MgPb7S8 (C2/m)

This crystal was derived from MgPb7Se8 (C2/m; itself made from PbSe by substitution) by replacing Se by S.

The geometry is from r2SCAN (VASP, 450 eV cutoff) under symmetry constraints. Single-point runs followed with the hybrid HSE06 (VASP). Values from PBEsol (VASP) follow a separate relaxation.

Computing times, on virtual CPUs of a shared Intel Xeon server
Method | k-points | One run
r2SCAN (VASP) | 6×3×6 | not given
r2SCAN (GPAW) | 6×3×6 | 65 min on 8 CPUs
PBEsol (VASP) | 6×3×6 | not given
TASK (VASP) | 6×3×6 | not given
HSE06 (VASP) | 3×2×3 | not given
One run is the wall time to compute the 16-atom cell from scratch, at fixed geometry with those k-points, plus any analysis of its bands, orbitals and charges, which differs between methods.

Spin-orbit coupling is left out of the properties listed below, though the crystal holds Pb. The formation energy's elemental references include the S8 molecule.

data_MgPb7S8
_symmetry_space_group_name_H-M 'C2/m'
_symmetry_Int_Tables_number 12
_cell_length_a 27.2
_cell_length_b 4.154
_cell_length_c 7.283
_cell_angle_alpha 90
_cell_angle_beta 94.64
_cell_angle_gamma 90
loop_
_atom_site_label
_atom_site_fract_x
_atom_site_fract_y
_atom_site_fract_z
Mg1 0 0 0.5
S1 0.1863 0 0.5767
S2 0.6851 0 0.0483
S3 0.4455 0 0.3372
S4 0.056 0 0.2179
Pb1 0.2505 0 0.247
Pb2 0.6199 0 0.3788
Pb3 0 0.5 0
Pb4 0.1227 0 0.8674

Property | r2SCAN | HSE06 | PBEsol
Band gap (eV) | 0.96 | 1.17 | 0.48
Formation energy (eV/atom) | −0.774 | n/a | −0.644
Volume per atom (Å³) | 25.63 | n/a | 24.71
Harmonic-mean electron mass (m_e) | 0.226 | n/a | 0.198

In r2SCAN the gap is indirect; the valence edge is mainly S p and Pb s; the conduction edge is mainly Pb p and S s. TASK in the program VASP disagrees on the band gap, giving 1.72 eV.

At 0 K, the machine-learned potential PET-OMAD-S finds no imaginary vibration in a supercell of 32 atoms.